Relaxed structures: Hf2PdAg3

In Hf2PdAg3, one Pd atom in 4 was replaced by Cu, Pt or Au. All runs used one cell of 24 atoms, in which the atoms and the lattice relaxed.

Hf2PdAg3 (P4mm), relaxed in PBEsol:
{"group": "P4mm", "cell": {"a": 3.474, "c": 8.73}, "sites": [["Ag", "1a", 0, 0, 0.1759], ["Ag", "1a", 0, 0, 0.8358], ["Ag", "1b", 0.5, 0.5, 0.3368], ["Hf", "1a", 0, 0, 0.5158], ["Hf", "1b", 0.5, 0.5, 0.0007], ["Pd", "1b", 0.5, 0.5, 0.6676]]}

Cu substituting for Pd in Hf2PdAg3 (P4mm), 1 in 4, spin-polarized, relaxed in PBEsol:
{"group": "I4mm", "cell": {"a": 6.934, "c": 17.436}, "sites": [["Ag", "2a", 0, 0, 0.3317], ["Ag", "2a", 0, 0, 0.8286], ["Ag", "4b", 0, 0.5, 0.332], ["Ag", "8c", 0.2436, 0.2436, 0.5835], ["Ag", "8c", 0.2482, 0.2482, 0.9118], ["Cu", "2a", 0, 0, 0.6629], ["Hf", "2a", 0, 0, 0.0011], ["Hf", "2a", 0, 0, 0.4972], ["Hf", "4b", 0, 0.5, 0.0002], ["Hf", "8c", 0.2486, 0.2486, 0.2423], ["Pd", "2a", 0, 0, 0.1651], ["Pd", "4b", 0, 0.5, 0.1668]]}

Cu substituting for Pd in Hf2PdAg3 (P4mm), 1 in 4, spin-polarized, relaxed in r2SCAN:
{"group": "I4mm", "cell": {"a": 6.978, "c": 17.613}, "sites": [["Ag", "2a", 0, 0, 0.3315], ["Ag", "2a", 0, 0, 0.8285], ["Ag", "4b", 0, 0.5, 0.332], ["Ag", "8c", 0.2432, 0.2432, 0.5837], ["Ag", "8c", 0.2482, 0.2482, 0.9116], ["Cu", "2a", 0, 0, 0.663], ["Hf", "2a", 0, 0, 0.0016], ["Hf", "2a", 0, 0, 0.497], ["Hf", "4b", 0, 0.5, 0.0004], ["Hf", "8c", 0.2486, 0.2486, 0.2419], ["Pd", "2a", 0, 0, 0.1655], ["Pd", "4b", 0, 0.5, 0.1673]]}

Pt substituting for Pd in Hf2PdAg3 (P4mm), 1 in 4, relaxed in PBEsol:
{"group": "I4mm", "cell": {"a": 6.954, "c": 17.451}, "sites": [["Ag", "2a", 0, 0, 0.3313], ["Ag", "2a", 0, 0, 0.834], ["Ag", "4b", 0, 0.5, 0.3312], ["Ag", "8c", 0.2486, 0.2486, 0.0818], ["Ag", "8c", 0.2489, 0.2489, 0.4121], ["Hf", "2a", 0, 0, 0.5009], ["Hf", "2a", 0, 0, 0.9999], ["Hf", "4b", 0, 0.5, 0.499], ["Hf", "8c", 0.2488, 0.2488, 0.7418], ["Pd", "2a", 0, 0, 0.1665], ["Pd", "4b", 0, 0.5, 0.1654], ["Pt", "2a", 0, 0, 0.6683]]}

Pt substituting for Pd in Hf2PdAg3 (P4mm), 1 in 4, relaxed in r2SCAN:
{"group": "I4mm", "cell": {"a": 7.0, "c": 17.618}, "sites": [["Ag", "2a", 0, 0, 0.3313], ["Ag", "2a", 0, 0, 0.8343], ["Ag", "4b", 0, 0.5, 0.3311], ["Ag", "8c", 0.2483, 0.2483, 0.0818], ["Ag", "8c", 0.2486, 0.2486, 0.412], ["Hf", "2a", 0, 0, 0], ["Hf", "2a", 0, 0, 0.5014], ["Hf", "4b", 0, 0.5, 0.499], ["Hf", "8c", 0.2486, 0.2486, 0.7413], ["Pd", "2a", 0, 0, 0.1669], ["Pd", "4b", 0, 0.5, 0.1657], ["Pt", "2a", 0, 0, 0.6689]]}

Au substituting for Pd in Hf2PdAg3 (P4mm), 1 in 4, relaxed in PBEsol:
{"group": "I4mm", "cell": {"a": 6.972, "c": 17.442}, "sites": [["Ag", "2a", 0, 0, 0.3327], ["Ag", "2a", 0, 0, 0.8316], ["Ag", "4b", 0, 0.5, 0.3318], ["Ag", "8c", 0.248, 0.248, 0.082], ["Ag", "8c", 0.2496, 0.2496, 0.9118], ["Au", "2a", 0, 0, 0.6637], ["Hf", "2a", 0, 0, 0.4987], ["Hf", "2a", 0, 0, 0.9993], ["Hf", "4b", 0, 0.5, 0.4996], ["Hf", "8c", 0.2466, 0.2466, 0.2428], ["Pd", "2a", 0, 0, 0.1667], ["Pd", "4b", 0, 0.5, 0.1666]]}

Au substituting for Pd in Hf2PdAg3 (P4mm), 1 in 4, relaxed in r2SCAN:
{"group": "I4mm", "cell": {"a": 7.02, "c": 17.602}, "sites": [["Ag", "2a", 0, 0, 0.3327], ["Ag", "2a", 0, 0, 0.8316], ["Ag", "4b", 0, 0.5, 0.3318], ["Ag", "8c", 0.2477, 0.2477, 0.0821], ["Ag", "8c", 0.2496, 0.2496, 0.9117], ["Au", "2a", 0, 0, 0.6638], ["Hf", "2a", 0, 0, 0.499], ["Hf", "2a", 0, 0, 0.9994], ["Hf", "4b", 0, 0.5, 0.4996], ["Hf", "8c", 0.2466, 0.2466, 0.2424], ["Pd", "2a", 0, 0, 0.1672], ["Pd", "4b", 0, 0.5, 0.1669]]}
